Relaxed structures: Cd3SSe2

Biaxial strain was applied to Cd3SSe2 in the (0001) plane. Positive strain is tensile. The atoms and the rest of the lattice relaxed, so that the only stress is the imposed one.

Cd3SSe2 (R3), +1% biaxial strain in the (0001) plane, relaxed in r2SCAN (VASP):
{"group": "R3", "cell": {"a": 7.491, "c": 20.755}, "sites": [["Cd", "3a", 0, 0, 0.1622], ["Cd", "3a", 0, 0, 0.4992], ["Cd", "3a", 0, 0, 0.8336], ["Cd", "9b", 0.0114, 0.3356, 0.0031], ["S", "3a", 0, 0, 0.039], ["S", "3a", 0, 0, 0.3753], ["Se", "3a", 0, 0, 0.706], ["Se", "9b", 0.0001, 0.3307, 0.2079]]}

Cd3SSe2 (R3), +1% biaxial strain in the (0001) plane, relaxed in PBEsol (VASP):
{"group": "R3", "cell": {"a": 7.428, "c": 20.595}, "sites": [["Cd", "3a", 0, 0, 0.162], ["Cd", "3a", 0, 0, 0.4992], ["Cd", "3a", 0, 0, 0.8334], ["Cd", "9b", 0.0119, 0.3357, 0.0032], ["S", "3a", 0, 0, 0.039], ["S", "3a", 0, 0, 0.3754], ["Se", "3a", 0, 0, 0.7058], ["Se", "9b", 0, 0.3305, 0.208]]}

Cd3SSe2 (R3), +2% biaxial strain in the (0001) plane, relaxed in r2SCAN (VASP):
{"group": "R3", "cell": {"a": 7.565, "c": 20.559}, "sites": [["Cd", "3a", 0, 0, 0.1658], ["Cd", "3a", 0, 0, 0.5], ["Cd", "3a", 0, 0, 0.8369], ["Cd", "9b", 0.0021, 0.3448, 0.3295], ["S", "3a", 0, 0, 0.6254], ["S", "3a", 0, 0, 0.9616], ["Se", "3a", 0, 0, 0.2949], ["Se", "9b", 0, 0.3308, 0.7929]]}

Cd3SSe2 (R3), +2% biaxial strain in the (0001) plane, relaxed in PBEsol (VASP):
{"group": "R3", "cell": {"a": 7.501, "c": 20.403}, "sites": [["Cd", "3a", 0, 0, 0.1629], ["Cd", "3a", 0, 0, 0.5], ["Cd", "3a", 0, 0, 0.8339], ["Cd", "9b", 0.0119, 0.3355, 0.0039], ["S", "3a", 0, 0, 0.0384], ["S", "3a", 0, 0, 0.3748], ["Se", "3a", 0, 0, 0.7049], ["Se", "9b", 0.0026, 0.3358, 0.8739]]}

Cd3SSe2 (R3), +3% biaxial strain in the (0001) plane, relaxed in r2SCAN (VASP):
{"group": "R3", "cell": {"a": 7.64, "c": 20.362}, "sites": [["Cd", "3a", 0, 0, 0.1653], ["Cd", "3a", 0, 0, 0.4992], ["Cd", "3a", 0, 0, 0.8361], ["Cd", "9b", 0.002, 0.3448, 0.3288], ["S", "3a", 0, 0, 0.626], ["S", "3a", 0, 0, 0.9622], ["Se", "3a", 0, 0, 0.2958], ["Se", "9b", 0.0002, 0.3311, 0.7936]]}

Cd3SSe2 (R3), +3% biaxial strain in the (0001) plane, relaxed in PBEsol (VASP):
{"group": "R3", "cell": {"a": 7.575, "c": 20.208}, "sites": [["Cd", "3a", 0, 0, 0.1637], ["Cd", "3a", 0, 0, 0.5007], ["Cd", "3a", 0, 0, 0.8345], ["Cd", "9b", 0.0118, 0.3354, 0.0046], ["S", "3a", 0, 0, 0.0378], ["S", "3a", 0, 0, 0.3741], ["Se", "3a", 0, 0, 0.7041], ["Se", "9b", 0.0025, 0.3356, 0.8732]]}

Cd3SSe2 (R3), +3% biaxial strain in the (0001) plane, other dimensions held, relaxed in r2SCAN (VASP):
{"group": "R3", "cell": {"a": 7.64, "c": 20.95}, "sites": [["Cd", "3a", 0, 0, 0.1661], ["Cd", "3a", 0, 0, 0.5007], ["Cd", "3a", 0, 0, 0.837], ["Cd", "9b", 0.0018, 0.3443, 0.3301], ["S", "3a", 0, 0, 0.6252], ["S", "3a", 0, 0, 0.9608], ["Se", "3a", 0, 0, 0.2941], ["Se", "9b", 0.0023, 0.3356, 0.4592]]}

Cd3SSe2 (R3), +3% biaxial strain in the (0001) plane, other dimensions held, relaxed in PBEsol (VASP):
{"group": "R3", "cell": {"a": 7.575, "c": 20.792}, "sites": [["Cd", "3a", 0, 0, 0.1628], ["Cd", "3a", 0, 0, 0.4992], ["Cd", "3a", 0, 0, 0.8339], ["Cd", "9b", 0.0113, 0.3352, 0.0033], ["S", "3a", 0, 0, 0.0392], ["S", "3a", 0, 0, 0.3749], ["Se", "3a", 0, 0, 0.7059], ["Se", "9b", 0.0001, 0.331, 0.2075]]}
